Relaxed structures: Sn3Ge3N8

One point defect at a time was put into Sn3Ge3N8: N vacancy (site 5 of 8); Sn vacancy (site 1 of 3). The perfect cell has 28 atoms. Its lattice was held, and the atoms relaxed.

A neutral N vacancy (site 5 of 8) in Sn3Ge3N8 (Pm), 28-atom cell, relaxed in PBE (VASP):
27
Lattice="0 -6.5663 0 8.5351 0 -0.074 4.2038 3.2832 7.3769" pbc="T T T"
N 2.755 -1.642 0.156
Ge 2.738 -3.264 1.124
Ge 2.738 -0.019 1.124
Sn 6.092 -3.281 1.684
Sn 6.092 -0.002 1.684
N 9.779 -3.279 2.166
N 9.779 -0.004 2.166
N 4.155 -3.262 2.329
N 4.155 -0.021 2.329
N 7.001 -4.925 2.379
N 7 -1.642 2.38
Sn 8.962 -4.925 3.01
Sn 8.943 -1.642 3.035
Sn 3.885 -3.286 4.368
Sn 3.885 0.003 4.368
N 11.281 1.642 4.747
N 2.745 -1.642 4.805
N 8.452 1.642 5.005
N 8.441 -1.642 5.065
N 5.804 -3.277 5.23
N 5.804 -0.006 5.23
Ge 6.707 1.642 5.673
Ge 6.702 -1.642 5.762
Ge 9.982 -1.642 6.082
Ge 9.955 1.642 6.077
N 10.153 -3.283 7.006
N 10.153 -0.001 7.006

A neutral Sn vacancy (site 1 of 3) in Sn3Ge3N8 (Pm), 28-atom cell, spin-polarized, relaxed in PBE (VASP):
27
Lattice="0 -6.5663 0 8.5351 0 -0.074 4.2038 3.2832 7.3769" pbc="T T T"
N 2.879 -4.925 0.166
N 2.73 -1.642 0.173
Ge 2.711 -3.305 1.173
Ge 2.711 0.021 1.173
Sn 6.121 -3.298 1.676
Sn 6.121 0.015 1.676
N 9.583 -3.278 1.896
N 9.583 -0.005 1.896
N 4.15 -3.247 2.357
N 6.968 -1.642 2.413
N 4.15 -0.036 2.357
N 6.758 -4.925 2.716
Sn 8.959 -1.642 2.982
Sn 3.936 -3.277 4.407
Sn 3.936 -0.007 4.407
N 2.768 -1.642 4.799
N 8.489 -1.642 4.995
N 2.926 1.642 4.976
N 8.465 1.642 5.004
N 5.836 -3.265 5.275
N 5.836 -0.019 5.275
Ge 6.751 -1.642 5.692
Ge 6.728 1.642 5.654
Ge 10 1.642 6.039
Ge 9.992 -1.642 6.077
N 10.163 -3.274 6.997
N 10.163 -0.009 6.997
